Relaxed structures: Pb2CoTeO6

A uniaxial stress strained Pb2CoTeO6 along [0001]. Positive strain is tensile. The atoms and the rest of the lattice relaxed, so that the only stress is the imposed one.

Pb2CoTeO6 (R-3), spin-polarized, relaxed in HSE06 (VASP):
{"group": "R-3", "cell": {"a": 5.696, "c": 13.741}, "sites": [["Co", "3a", 0, 0, 0], ["O", "18f", 0.021, 0.4631, 0.2478], ["Pb", "6c", 0, 0, 0.2535], ["Te", "3b", 0, 0, 0.5]]}

Pb2CoTeO6 (R-3), spin-polarized, relaxed in PBEsol (VASP):
{"group": "R-3", "cell": {"a": 5.668, "c": 13.683}, "sites": [["Co", "3a", 0, 0, 0], ["O", "18f", 0.0087, 0.453, 0.2485], ["Pb", "6c", 0, 0, 0.2501], ["Te", "3b", 0, 0, 0.5]]}

Pb2CoTeO6 (R-3), spin-polarized, relaxed in r2SCAN (VASP):
{"group": "R-3", "cell": {"a": 5.69, "c": 13.752}, "sites": [["Co", "3a", 0, 0, 0], ["O", "18f", 0.0169, 0.4615, 0.2477], ["Pb", "6c", 0, 0, 0.2517], ["Te", "3b", 0, 0, 0.5]]}

Pb2CoTeO6 (R-3), +1.2% uniaxial strain along [0001], spin-polarized, relaxed in HSE06 (VASP):
{"group": "R-3", "cell": {"a": 5.675, "c": 13.906}, "sites": [["Co", "3a", 0, 0, 0], ["O", "18f", 0.019, 0.4635, 0.2467], ["Pb", "6c", 0, 0, 0.2525], ["Te", "3b", 0, 0, 0.5]]}

Pb2CoTeO6 (R-3), +1.2% uniaxial strain along [0001], spin-polarized, relaxed in PBEsol (VASP):
{"group": "R-3", "cell": {"a": 5.648, "c": 13.847}, "sites": [["Co", "3a", 0, 0, 0], ["O", "18f", 0.0076, 0.4537, 0.2478], ["Pb", "6c", 0, 0, 0.25], ["Te", "3b", 0, 0, 0.5]]}

Pb2CoTeO6 (R-3), +1.2% uniaxial strain along [0001], spin-polarized, relaxed in r2SCAN (VASP):
{"group": "R-3", "cell": {"a": 5.67, "c": 13.917}, "sites": [["Co", "3a", 0, 0, 0], ["O", "18f", 0.0153, 0.5531, 0.2468], ["Pb", "6c", 0, 0, 0.2511], ["Te", "3b", 0, 0, 0.5]]}

Pb2CoTeO6 (R-3), +2.4% uniaxial strain along [0001], spin-polarized, relaxed in HSE06 (VASP):
{"group": "R-3", "cell": {"a": 5.654, "c": 14.071}, "sites": [["Co", "3a", 0, 0, 0], ["O", "18f", 0.0167, 0.5529, 0.2455], ["Pb", "6c", 0, 0, 0.2506], ["Te", "3b", 0, 0, 0.5]]}

Pb2CoTeO6 (R-3), +2.4% uniaxial strain along [0001], spin-polarized, relaxed in PBEsol (VASP):
{"group": "R-3", "cell": {"a": 5.63, "c": 14.011}, "sites": [["Co", "3a", 0, 0, 0], ["O", "18f", 0.0062, 0.5519, 0.2471], ["Pb", "6c", 0, 0, 0.2495], ["Te", "3b", 0, 0, 0.5]]}

Pb2CoTeO6 (R-3), +2.4% uniaxial strain along [0001], spin-polarized, relaxed in r2SCAN (VASP):
{"group": "R-3", "cell": {"a": 5.65, "c": 14.082}, "sites": [["Co", "3a", 0, 0, 0], ["O", "18f", 0.0135, 0.4628, 0.2458], ["Pb", "6c", 0, 0, 0.25], ["Te", "3b", 0, 0, 0.5]]}

Pb2CoTeO6 (R-3), +3.6% uniaxial strain along [0001], spin-polarized, relaxed in HSE06 (VASP):
{"group": "R-3", "cell": {"a": 5.635, "c": 14.235}, "sites": [["Co", "3a", 0, 0, 0], ["O", "18f", 0.0139, 0.5493, 0.244], ["Pb", "6c", 0, 0, 0.2473], ["Te", "3b", 0, 0, 0.5]]}

Pb2CoTeO6 (R-3), +3.6% uniaxial strain along [0001], spin-polarized, relaxed in PBEsol (VASP):
{"group": "R-3", "cell": {"a": 5.613, "c": 14.175}, "sites": [["Co", "3a", 0, 0, 0], ["O", "18f", 0.0049, 0.455, 0.2462], ["Pb", "6c", 0, 0, 0.2485], ["Te", "3b", 0, 0, 0.5]]}

Pb2CoTeO6 (R-3), +3.6% uniaxial strain along [0001], spin-polarized, relaxed in r2SCAN (VASP):
{"group": "R-3", "cell": {"a": 5.632, "c": 14.247}, "sites": [["Co", "3a", 0, 0, 0], ["O", "18f", 0.0114, 0.4635, 0.2447], ["Pb", "6c", 0, 0, 0.2483], ["Te", "3b", 0, 0, 0.5]]}

Pb2CoTeO6 (R-3), +3.6% uniaxial strain along [0001], other dimensions held, spin-polarized, relaxed in HSE06 (VASP):
{"group": "R-3", "cell": {"a": 5.696, "c": 14.235}, "sites": [["Co", "3a", 0, 0, 0], ["O", "18f", 0.0171, 0.4627, 0.2446], ["Pb", "6c", 0, 0, 0.2489], ["Te", "3b", 0, 0, 0.5]]}

Pb2CoTeO6 (R-3), +3.6% uniaxial strain along [0001], other dimensions held, spin-polarized, relaxed in PBEsol (VASP):
{"group": "R-3", "cell": {"a": 5.668, "c": 14.175}, "sites": [["Co", "3a", 0, 0, 0], ["O", "18f", 0.0066, 0.4535, 0.2462], ["Pb", "6c", 0, 0, 0.2481], ["Te", "3b", 0, 0, 0.5]]}

Pb2CoTeO6 (R-3), +3.6% uniaxial strain along [0001], other dimensions held, spin-polarized, relaxed in r2SCAN (VASP):
{"group": "R-3", "cell": {"a": 5.69, "c": 14.247}, "sites": [["Co", "3a", 0, 0, 0], ["O", "18f", 0.0139, 0.5522, 0.245], ["Pb", "6c", 0, 0, 0.2488], ["Te", "3b", 0, 0, 0.5]]}
